Relaxed structures: TaGe

In TaGe, every Ge atom was replaced by C or Sn. Each began in the structure of TaGe, and the atoms and the lattice relaxed within its symmetry.

TaGe (F-43m), relaxed in WC (GPAW):
{"group": "F-43m", "cell": {"a": 5.793}, "sites": [["Ge", "4a", 0, 0, 0], ["Ta", "4d", 0.25, 0.25, 0.75]]}

TaGe (F-43m), relaxed in mBEEF (VASP):
{"group": "F-43m", "cell": {"a": 5.756}, "sites": [["Ge", "4a", 0, 0, 0], ["Ta", "4d", 0.25, 0.25, 0.75]]}

TaGe (F-43m), relaxed in LAK (VASP):
{"group": "F-43m", "cell": {"a": 5.906}, "sites": [["Ge", "4a", 0, 0, 0], ["Ta", "4d", 0.25, 0.25, 0.75]]}

TaGe (F-43m), relaxed in HSE06 (VASP):
{"group": "F-43m", "cell": {"a": 5.814}, "sites": [["Ge", "4a", 0, 0, 0], ["Ta", "4d", 0.25, 0.25, 0.75]]}

TaC (F-43m), relaxed in r2SCAN (VASP):
{"group": "F-43m", "cell": {"a": 4.818}, "sites": [["C", "4a", 0, 0, 0], ["Ta", "4d", 0.25, 0.25, 0.75]]}

TaC (F-43m), relaxed in WC (GPAW):
{"group": "F-43m", "cell": {"a": 4.798}, "sites": [["C", "4a", 0, 0, 0], ["Ta", "4d", 0.25, 0.25, 0.75]]}

TaC (F-43m), relaxed in mBEEF (VASP):
{"group": "F-43m", "cell": {"a": 4.789}, "sites": [["C", "4a", 0, 0, 0], ["Ta", "4d", 0.25, 0.25, 0.75]]}

TaC (F-43m), relaxed in LAK (VASP):
{"group": "F-43m", "cell": {"a": 4.85}, "sites": [["C", "4a", 0, 0, 0], ["Ta", "4d", 0.25, 0.25, 0.75]]}

TaC (F-43m), relaxed in HSE06 (VASP):
{"group": "F-43m", "cell": {"a": 4.8}, "sites": [["C", "4a", 0, 0, 0], ["Ta", "4d", 0.25, 0.25, 0.75]]}

TaC (F-43m), relaxed in LDA (SIESTA):
{"group": "F-43m", "cell": {"a": 4.763}, "sites": [["C", "4a", 0, 0, 0], ["Ta", "4d", 0.25, 0.25, 0.75]]}

TaSn (F-43m), unstable to distortion according to a learned potential, relaxed in r2SCAN (VASP):
{"group": "F-43m", "cell": {"a": 6.292}, "sites": [["Sn", "4a", 0, 0, 0], ["Ta", "4d", 0.25, 0.25, 0.75]]}

TaSn (F-43m), unstable to distortion according to a learned potential, relaxed in PBEsol (Quantum ESPRESSO):
{"group": "F-43m", "cell": {"a": 6.232}, "sites": [["Sn", "4a", 0, 0, 0], ["Ta", "4d", 0.25, 0.25, 0.75]]}

TaSn (F-43m), unstable to distortion according to a learned potential, relaxed in WC (GPAW):
{"group": "F-43m", "cell": {"a": 6.237}, "sites": [["Sn", "4a", 0, 0, 0], ["Ta", "4d", 0.25, 0.25, 0.75]]}

TaSn (F-43m), unstable to distortion according to a learned potential, relaxed in mBEEF (VASP):
{"group": "F-43m", "cell": {"a": 6.23}, "sites": [["Sn", "4a", 0, 0, 0], ["Ta", "4d", 0.25, 0.25, 0.75]]}

TaSn (F-43m), unstable to distortion according to a learned potential, relaxed in LAK (VASP):
{"group": "F-43m", "cell": {"a": 6.438}, "sites": [["Sn", "4a", 0, 0, 0], ["Ta", "4d", 0.25, 0.25, 0.75]]}

TaSn (F-43m), unstable to distortion according to a learned potential, relaxed in HSE06 (VASP):
{"group": "F-43m", "cell": {"a": 6.278}, "sites": [["Sn", "4a", 0, 0, 0], ["Ta", "4d", 0.25, 0.25, 0.75]]}

TaSn (F-43m), unstable to distortion according to a learned potential, relaxed in LDA (SIESTA):
{"group": "F-43m", "cell": {"a": 6.16}, "sites": [["Sn", "4a", 0, 0, 0], ["Ta", "4d", 0.25, 0.25, 0.75]]}
